Crystal record: Hf2Sn2S7Te (Cm)

The starting structure is that of SnS2 (Fd-3m), with 1/2 of the Sn replaced by Hf and 1/8 of the S replaced by Te in one ordered arrangement.

r2SCAN: meta-GGA DFT (VASP), gave the structure
HSE06: hybrid DFT (VASP), at the r2SCAN geometry
PBEsol: plane-wave DFT (VASP), relaxed for itself

Computing times, on virtual CPUs of a shared Intel Xeon server
Method | k-points | One run
r2SCAN (VASP) | 4×4×4 | not given
r2SCAN (GPAW) | 4×4×4 | 7.5 min on 8 CPUs
PBEsol (VASP) | 4×4×4 | not given
LAK (VASP) | 4×4×4 | not given
HSE06 (VASP) | 2×2×2 | not given
One run is the wall time to compute the 12-atom cell from scratch, at fixed geometry with those k-points, plus any analysis of its bands, orbitals and charges, which differs between methods.

Spin-orbit coupling is left out of the properties listed below, though the crystal holds Te. The formation energy's elemental references include the S8 molecule.

Property | Method and value
Band gap (eV) | r2SCAN gives 0.22, HSE06 gives 0.55, PBEsol gives 0.00
Formation energy (eV/atom) | r2SCAN gives −1.012, PBEsol gives −0.875
Volume per atom (Å³) | r2SCAN gives 24.71, PBEsol gives 23.84

The r2SCAN gap is so narrow that the bands may be crossed or inverted.

At 0 K, the machine-learned potential PET-OMAD-S finds no imaginary vibration at the zone centre.

data_Hf2Sn2S7Te
_symmetry_space_group_name_H-M 'Cm'
_symmetry_Int_Tables_number 8
_cell_length_a 12.864
_cell_length_b 7.474
_cell_length_c 7.399
_cell_angle_alpha 90
_cell_angle_beta 123.53
_cell_angle_gamma 90
loop_
_atom_site_label
_atom_site_fract_x
_atom_site_fract_y
_atom_site_fract_z
S1 0.6172 0 0.3638
S2 0.3886 0.2406 0.3933
S3 0.6319 0 0.8568
S4 0.3674 0.2351 0.8736
S5 0.1408 0 0.4008
Sn1 0.3903 0 0.6449
Sn2 0.3561 0 0.1197
Te1 0.0935 0 0.868
Hf1 0.1292 0.2596 0.606

Hf has 5 S at 2.48 to 2.58 and 1 Te at 2.95 Å.